Relaxed structures: Ga2Al2BAs5

A uniaxial stress strained Ga2Al2BAs5 along [0001]. Positive strain is tensile. Indices refer to the conventional cell of the ordered crystal (R3m). The atoms and the rest of the lattice relaxed, so that the only stress is the imposed one.

Ga2Al2BAs5 (R3m), relaxed in PBEsol (VASP):
{"group": "R3m", "cell": {"a": 3.893, "c": 47.986}, "sites": [["Al", "3a", 0, 0, 0.8014], ["Al", "3a", 0, 0, 0.9962], ["As", "3a", 0, 0, 0.1531], ["As", "3a", 0, 0, 0.3479], ["As", "3a", 0, 0, 0.5553], ["As", "3a", 0, 0, 0.7503], ["As", "3a", 0, 0, 0.9448], ["B", "3a", 0, 0, 0.5983], ["Ga", "3a", 0, 0, 0.2039], ["Ga", "3a", 0, 0, 0.3987]]}

Ga2Al2BAs5 (R3m), -1.2% uniaxial strain along [0001], relaxed in HSE06 (VASP):
{"group": "R3m", "cell": {"a": 3.905, "c": 47.42}, "sites": [["Al", "3a", 0, 0, 0.0035], ["Al", "3a", 0, 0, 0.1985], ["As", "3a", 0, 0, 0.0551], ["As", "3a", 0, 0, 0.2497], ["As", "3a", 0, 0, 0.4449], ["As", "3a", 0, 0, 0.6524], ["As", "3a", 0, 0, 0.8473], ["B", "3a", 0, 0, 0.4016], ["Ga", "3a", 0, 0, 0.6011], ["Ga", "3a", 0, 0, 0.7961]]}

Ga2Al2BAs5 (R3m), -1.2% uniaxial strain along [0001], relaxed in PBEsol (VASP):
{"group": "R3m", "cell": {"a": 3.904, "c": 47.41}, "sites": [["Al", "3a", 0, 0, 0.8016], ["Al", "3a", 0, 0, 0.9964], ["As", "3a", 0, 0, 0.1529], ["As", "3a", 0, 0, 0.3477], ["As", "3a", 0, 0, 0.5552], ["As", "3a", 0, 0, 0.7502], ["As", "3a", 0, 0, 0.9447], ["B", "3a", 0, 0, 0.5985], ["Ga", "3a", 0, 0, 0.204], ["Ga", "3a", 0, 0, 0.3989]]}

Ga2Al2BAs5 (R3m), -1.2% uniaxial strain along [0001], relaxed in r2SCAN (VASP):
{"group": "R3m", "cell": {"a": 3.911, "c": 47.376}, "sites": [["Al", "3a", 0, 0, 0.0033], ["Al", "3a", 0, 0, 0.1984], ["As", "3a", 0, 0, 0.0549], ["As", "3a", 0, 0, 0.2498], ["As", "3a", 0, 0, 0.445], ["As", "3a", 0, 0, 0.6523], ["As", "3a", 0, 0, 0.8473], ["B", "3a", 0, 0, 0.4016], ["Ga", "3a", 0, 0, 0.6011], ["Ga", "3a", 0, 0, 0.7961]]}

Ga2Al2BAs5 (R3m), -2.4% uniaxial strain along [0001], relaxed in HSE06 (VASP):
{"group": "R3m", "cell": {"a": 3.914, "c": 46.844}, "sites": [["Al", "3a", 0, 0, 0.0033], ["Al", "3a", 0, 0, 0.1983], ["As", "3a", 0, 0, 0.0551], ["As", "3a", 0, 0, 0.2499], ["As", "3a", 0, 0, 0.445], ["As", "3a", 0, 0, 0.6525], ["As", "3a", 0, 0, 0.8475], ["B", "3a", 0, 0, 0.4014], ["Ga", "3a", 0, 0, 0.6009], ["Ga", "3a", 0, 0, 0.796]]}

Ga2Al2BAs5 (R3m), -2.4% uniaxial strain along [0001], relaxed in PBEsol (VASP):
{"group": "R3m", "cell": {"a": 3.915, "c": 46.834}, "sites": [["Al", "3a", 0, 0, 0.8017], ["Al", "3a", 0, 0, 0.9966], ["As", "3a", 0, 0, 0.1527], ["As", "3a", 0, 0, 0.3475], ["As", "3a", 0, 0, 0.555], ["As", "3a", 0, 0, 0.75], ["As", "3a", 0, 0, 0.9447], ["B", "3a", 0, 0, 0.5987], ["Ga", "3a", 0, 0, 0.2041], ["Ga", "3a", 0, 0, 0.399]]}

Ga2Al2BAs5 (R3m), -2.4% uniaxial strain along [0001], relaxed in r2SCAN (VASP):
{"group": "R3m", "cell": {"a": 3.921, "c": 46.801}, "sites": [["Al", "3a", 0, 0, 0.0031], ["Al", "3a", 0, 0, 0.1983], ["As", "3a", 0, 0, 0.055], ["As", "3a", 0, 0, 0.2499], ["As", "3a", 0, 0, 0.4452], ["As", "3a", 0, 0, 0.6525], ["As", "3a", 0, 0, 0.8476], ["B", "3a", 0, 0, 0.4015], ["Ga", "3a", 0, 0, 0.601], ["Ga", "3a", 0, 0, 0.796]]}

Ga2Al2BAs5 (R3m), -3.6% uniaxial strain along [0001], relaxed in HSE06 (VASP):
{"group": "R3m", "cell": {"a": 3.926, "c": 46.268}, "sites": [["Al", "3a", 0, 0, 0.003], ["Al", "3a", 0, 0, 0.1982], ["As", "3a", 0, 0, 0.0551], ["As", "3a", 0, 0, 0.2501], ["As", "3a", 0, 0, 0.4452], ["As", "3a", 0, 0, 0.6527], ["As", "3a", 0, 0, 0.8478], ["B", "3a", 0, 0, 0.4013], ["Ga", "3a", 0, 0, 0.6008], ["Ga", "3a", 0, 0, 0.7959]]}

Ga2Al2BAs5 (R3m), -3.6% uniaxial strain along [0001], relaxed in PBEsol (VASP):
{"group": "R3m", "cell": {"a": 3.927, "c": 46.258}, "sites": [["Al", "3a", 0, 0, 0.8018], ["Al", "3a", 0, 0, 0.9969], ["As", "3a", 0, 0, 0.1524], ["As", "3a", 0, 0, 0.3473], ["As", "3a", 0, 0, 0.5548], ["As", "3a", 0, 0, 0.7499], ["As", "3a", 0, 0, 0.9446], ["B", "3a", 0, 0, 0.5988], ["Ga", "3a", 0, 0, 0.2042], ["Ga", "3a", 0, 0, 0.3992]]}

Ga2Al2BAs5 (R3m), -3.6% uniaxial strain along [0001], relaxed in r2SCAN (VASP):
{"group": "R3m", "cell": {"a": 3.932, "c": 46.225}, "sites": [["Al", "3a", 0, 0, 0.8019], ["Al", "3a", 0, 0, 0.9971], ["As", "3a", 0, 0, 0.1522], ["As", "3a", 0, 0, 0.3473], ["As", "3a", 0, 0, 0.5546], ["As", "3a", 0, 0, 0.75], ["As", "3a", 0, 0, 0.945], ["B", "3a", 0, 0, 0.5987], ["Ga", "3a", 0, 0, 0.2041], ["Ga", "3a", 0, 0, 0.3993]]}

Ga2Al2BAs5 (R3m), -3.6% uniaxial strain along [0001], other dimensions held, relaxed in HSE06 (VASP):
{"group": "R3m", "cell": {"a": 3.895, "c": 46.268}, "sites": [["Al", "3a", 0, 0, 0.8017], ["Al", "3a", 0, 0, 0.9968], ["As", "3a", 0, 0, 0.1524], ["As", "3a", 0, 0, 0.3474], ["As", "3a", 0, 0, 0.5549], ["As", "3a", 0, 0, 0.75], ["As", "3a", 0, 0, 0.9449], ["B", "3a", 0, 0, 0.5988], ["Ga", "3a", 0, 0, 0.2041], ["Ga", "3a", 0, 0, 0.3991]]}

Ga2Al2BAs5 (R3m), -3.6% uniaxial strain along [0001], other dimensions held, relaxed in PBEsol (VASP):
{"group": "R3m", "cell": {"a": 3.893, "c": 46.258}, "sites": [["Al", "3a", 0, 0, 0.0033], ["Al", "3a", 0, 0, 0.1983], ["As", "3a", 0, 0, 0.0554], ["As", "3a", 0, 0, 0.2501], ["As", "3a", 0, 0, 0.4451], ["As", "3a", 0, 0, 0.6526], ["As", "3a", 0, 0, 0.8475], ["B", "3a", 0, 0, 0.4011], ["Ga", "3a", 0, 0, 0.6009], ["Ga", "3a", 0, 0, 0.7959]]}

Ga2Al2BAs5 (R3m), -3.6% uniaxial strain along [0001], other dimensions held, relaxed in r2SCAN (VASP):
{"group": "R3m", "cell": {"a": 3.901, "c": 46.225}, "sites": [["Al", "3a", 0, 0, 0.8018], ["Al", "3a", 0, 0, 0.997], ["As", "3a", 0, 0, 0.1523], ["As", "3a", 0, 0, 0.3474], ["As", "3a", 0, 0, 0.5547], ["As", "3a", 0, 0, 0.75], ["As", "3a", 0, 0, 0.945], ["B", "3a", 0, 0, 0.5987], ["Ga", "3a", 0, 0, 0.204], ["Ga", "3a", 0, 0, 0.3992]]}
